Relaxed structures: Ge

In pure Ge, every Ge atom was replaced by C, Si or Sn. Each began in the structure of Ge, and the atoms and the lattice relaxed within its symmetry.

Ge (P43212), relaxed in r2SCAN (VASP):
{"group": "P4_32_12", "cell": {"a": 5.948, "c": 7.101}, "sites": [["Ge", "4a", 0.0844, 0.0844, 0], ["Ge", "8b", 0.1279, 0.6686, 0.9936]]}

Ge (P43212), relaxed in SCAN+rVV10 (VASP):
{"group": "P4_32_12", "cell": {"a": 5.914, "c": 7.026}, "sites": [["Ge", "4a", 0.0863, 0.0863, 0], ["Ge", "8b", 0.1291, 0.6695, 0.9985]]}

Ge (P43212), relaxed in vdW-DF-cx (SIESTA):
{"group": "P4_32_12", "cell": {"a": 6.027, "c": 7.074}, "sites": [["Ge", "4a", 0.0894, 0.0894, 0], ["Ge", "8b", 0.1312, 0.6718, 0.0074]]}

C (P43212), relaxed in r2SCAN (VASP):
{"group": "P4_32_12", "cell": {"a": 3.799, "c": 4.676}, "sites": [["C", "4a", 0.076, 0.076, 0], ["C", "8b", 0.1211, 0.667, 0.9665]]}

C (P43212), relaxed in SCAN+rVV10 (VASP):
{"group": "P4_32_12", "cell": {"a": 3.785, "c": 4.659}, "sites": [["C", "4a", 0.0759, 0.0759, 0], ["C", "8b", 0.1212, 0.6668, 0.9667]]}

Si (P43212), relaxed in r2SCAN (VASP):
{"group": "P4_32_12", "cell": {"a": 5.665, "c": 6.854}, "sites": [["Si", "4a", 0.0793, 0.0793, 0], ["Si", "8b", 0.1267, 0.6644, 0.9856]]}

Si (P43212), relaxed in SCAN+rVV10 (VASP):
{"group": "P4_32_12", "cell": {"a": 5.639, "c": 6.812}, "sites": [["Si", "4a", 0.0787, 0.0787, 0], ["Si", "8b", 0.1279, 0.6636, 0.9875]]}

Sn (P43212), relaxed in r2SCAN (VASP):
{"group": "P4_32_12", "cell": {"a": 6.834, "c": 8.009}, "sites": [["Sn", "4a", 0.0907, 0.0907, 0], ["Sn", "8b", 0.1318, 0.6725, 0.0109]]}

Sn (P43212), relaxed in SCAN+rVV10 (VASP):
{"group": "P4_32_12", "cell": {"a": 6.784, "c": 7.896}, "sites": [["Sn", "4a", 0.0945, 0.0945, 0], ["Sn", "8b", 0.1367, 0.6748, 0.0222]]}

Sn (P43212), relaxed in vdW-DF-cx (SIESTA):
{"group": "P4_32_12", "cell": {"a": 6.849, "c": 7.871}, "sites": [["Sn", "4a", 0.0986, 0.0986, 0], ["Sn", "8b", 0.1398, 0.6777, 0.0338]]}
